Relaxed structures: AlGeP

In AlGeP, every Al atom was replaced by Ga, In or Tl. Each began in the structure of AlGeP, and the atoms and the lattice relaxed within its symmetry.

AlGeP (P3m1), relaxed in PBEsol (VASP):
{"group": "P3m1", "cell": {"a": 3.915, "c": 9.629}, "sites": [["Al", "1a", 0, 0, 0.9991], ["Al", "1b", "1/3", "2/3", 0.3258], ["Ge", "1a", 0, 0, 0.7403], ["Ge", "1c", "2/3", "1/3", 0.651], ["P", "1b", "1/3", "2/3", 0.0806], ["P", "1c", "2/3", "1/3", 0.4056]]}

AlGeP (P3m1), relaxed in LDA (GPAW):
{"group": "P3m1", "cell": {"a": 3.89, "c": 9.571}, "sites": [["Al", "1a", 0, 0, 0.9991], ["Al", "1b", "1/3", "2/3", 0.3258], ["Ge", "1a", 0, 0, 0.7405], ["Ge", "1c", "2/3", "1/3", 0.6512], ["P", "1b", "1/3", "2/3", 0.0806], ["P", "1c", "2/3", "1/3", 0.4054]]}

AlGeP (P3m1), relaxed in rSCAN (VASP):
{"group": "P3m1", "cell": {"a": 3.916, "c": 9.633}, "sites": [["Al", "1a", 0, 0, 0.9993], ["Al", "1b", "1/3", "2/3", 0.3256], ["Ge", "1a", 0, 0, 0.7406], ["Ge", "1c", "2/3", "1/3", 0.651], ["P", "1b", "1/3", "2/3", 0.0807], ["P", "1c", "2/3", "1/3", 0.4054]]}

GaGeP (P3m1), relaxed in PBEsol (VASP):
{"group": "P3m1", "cell": {"a": 3.9, "c": 9.568}, "sites": [["Ga", "1a", 0, 0, 0.9981], ["Ga", "1b", "1/3", "2/3", 0.3253], ["Ge", "1a", 0, 0, 0.7414], ["Ge", "1c", "2/3", "1/3", 0.6516], ["P", "1b", "1/3", "2/3", 0.0802], ["P", "1c", "2/3", "1/3", 0.406]]}

InGeP (P3m1), relaxed in PBEsol (VASP):
{"group": "P3m1", "cell": {"a": 4.102, "c": 10.125}, "sites": [["Ge", "1a", 0, 0, 0.7297], ["Ge", "1c", "2/3", "1/3", 0.6515], ["In", "1a", 0, 0, 0.9906], ["In", "1b", "1/3", "2/3", 0.3303], ["P", "1b", "1/3", "2/3", 0.0813], ["P", "1c", "2/3", "1/3", 0.4191]]}

TlGeP (P3m1), relaxed in PBEsol (VASP):
{"group": "P3m1", "cell": {"a": 4.164, "c": 10.268}, "sites": [["Ge", "1a", 0, 0, 0.7265], ["Ge", "1c", "2/3", "1/3", 0.6522], ["P", "1b", "1/3", "2/3", 0.0818], ["P", "1c", "2/3", "1/3", 0.4242], ["Tl", "1a", 0, 0, 0.9869], ["Tl", "1b", "1/3", "2/3", 0.331]]}

TlGeP (P3m1), relaxed in LDA (GPAW):
{"group": "P3m1", "cell": {"a": 4.12, "c": 10.16}, "sites": [["Ge", "1a", 0, 0, 0.7274], ["Ge", "1c", "2/3", "1/3", 0.6528], ["P", "1b", "1/3", "2/3", 0.0814], ["P", "1c", "2/3", "1/3", 0.4233], ["Tl", "1a", 0, 0, 0.9868], ["Tl", "1b", "1/3", "2/3", 0.3308]]}

TlGeP (P3m1), relaxed in rSCAN (VASP):
{"group": "P3m1", "cell": {"a": 4.18, "c": 10.324}, "sites": [["Ge", "1a", 0, 0, 0.7261], ["Ge", "1c", "2/3", "1/3", 0.6517], ["P", "1b", "1/3", "2/3", 0.0822], ["P", "1c", "2/3", "1/3", 0.4251], ["Tl", "1a", 0, 0, 0.9865], ["Tl", "1b", "1/3", "2/3", 0.331]]}

InGeP (P3m1), held on the lattice of AlGeP, relaxed in r2SCAN (VASP):
{"group": "P3m1", "cell": {"a": 3.917, "c": 9.63}, "sites": [["Ge", "1a", 0, 0, 0.7288], ["Ge", "1c", "2/3", "1/3", 0.654], ["In", "1a", 0, 0, 0.9885], ["In", "1b", "1/3", "2/3", 0.3304], ["P", "1b", "1/3", "2/3", 0.0807], ["P", "1c", "2/3", "1/3", 0.4203]]}

InGeP (P3m1), held on the lattice of AlGeP, relaxed in PBEsol (VASP):
{"group": "P3m1", "cell": {"a": 3.916, "c": 9.625}, "sites": [["Ge", "1a", 0, 0, 0.7291], ["Ge", "1c", "2/3", "1/3", 0.6542], ["In", "1a", 0, 0, 0.9887], ["In", "1b", "1/3", "2/3", 0.3303], ["P", "1b", "1/3", "2/3", 0.0805], ["P", "1c", "2/3", "1/3", 0.4199]]}
